Computed properties of RuCo2NiRhAl5 (Amm2)

RuCo2NiRhAl5 was modelled from RuCo2Ni2Al5 (Amm2; itself made from NiAl by substitution) by replacing 50% of the Ni by Pt in an ordered pattern, then replacing Pt by Rh.

How was it computed?
We optimised the atoms and lattice with plane-wave r2SCAN, keeping the symmetry. For comparison we relaxed it with the hybrid HSE06 and PBEsol.

Computing times, on virtual CPUs of a shared AMD EPYC server
Method | k-points | One run
r2SCAN | 11×8×8 | 3 min on 2 CPUs
PBEsol | 11×8×8 | 2 min on 2 CPUs
HSE06 | 10×8×8 | 2.6 min on 16 CPUs
PBEsol+DMFT (w2dynamics) | 12×8×8 | not given
One run is the wall time to compute the 10-atom cell from scratch, at fixed geometry with those k-points, plus any analysis of its bands, orbitals and charges, which differs between methods. DMFT's k-points and times are for primitive cells, which can have fewer atoms, and one run covers its bands and all the iterations of its loop.

r2SCAN tends to overstate a metal's moments. HSE06 tends to make a metal's bands too wide and its moments too large, so a GGA is often nearer to measurement. The density of states is a broadened average over interpolated bands, and can be 20% or more from the value at the Fermi level itself. The spins were started parallel, and another order may lie lower.

Where are the atoms?
data_RuCo2NiRhAl5
_symmetry_space_group_name_H-M 'Amm2'
_symmetry_Int_Tables_number 38
_cell_length_a 2.965
_cell_length_b 4.064
_cell_length_c 20.314
_cell_angle_alpha 90
_cell_angle_beta 90
_cell_angle_gamma 90
loop_
_atom_site_label
_atom_site_fract_x
_atom_site_fract_y
_atom_site_fract_z
Al1 0.5 0 0.8963
Al2 0.5 0 0.3022
Al3 0.5 0 0.703
Al4 0.5 0 0.1013
Al5 0.5 0 0.4971
Co1 0 0 0.3994
Co2 0 0 0.8021
Rh1 0 0 0.0002
Ni1 0 0 0.5985
Ru1 0 0 0.1999

What is known of its stability?
At 0 K, the machine-learned potential MACE-MPA-0 finds no imaginary vibration in a supercell of 80 atoms.

What does the calculation predict?
Formation energy (eV/atom): r2SCAN gives −0.739, PBEsol gives −0.729
Spin moment per atom (μB): r2SCAN gives 0.06, HSE06 gives 0.12, PBEsol gives 0.02
Volume per atom (Å³): r2SCAN gives 12.24, PBEsol gives 12.17
Density of states at E_F (states/eV per atom): r2SCAN gives 0.29, HSE06 gives 0.19, PBEsol gives 0.37

It has no band gap in r2SCAN. It has none in HSE06 either. Dynamical mean-field theory (PBEsol+DMFT in w2dynamics; U = 7.3 eV and J = 0.88 eV on Co d; U = 8.5 eV and J = 0.93 eV on Ni d; U = 4.5 eV and J = 0.67 eV on Rh d; U = 4.7 eV and J = 0.62 eV on Ru d) describes the paramagnet at 600 K. Such results depend on U and J. The paramagnet is a Fermi liquid. It has a mass enhancement of 1.3 and no large unscreened d moment.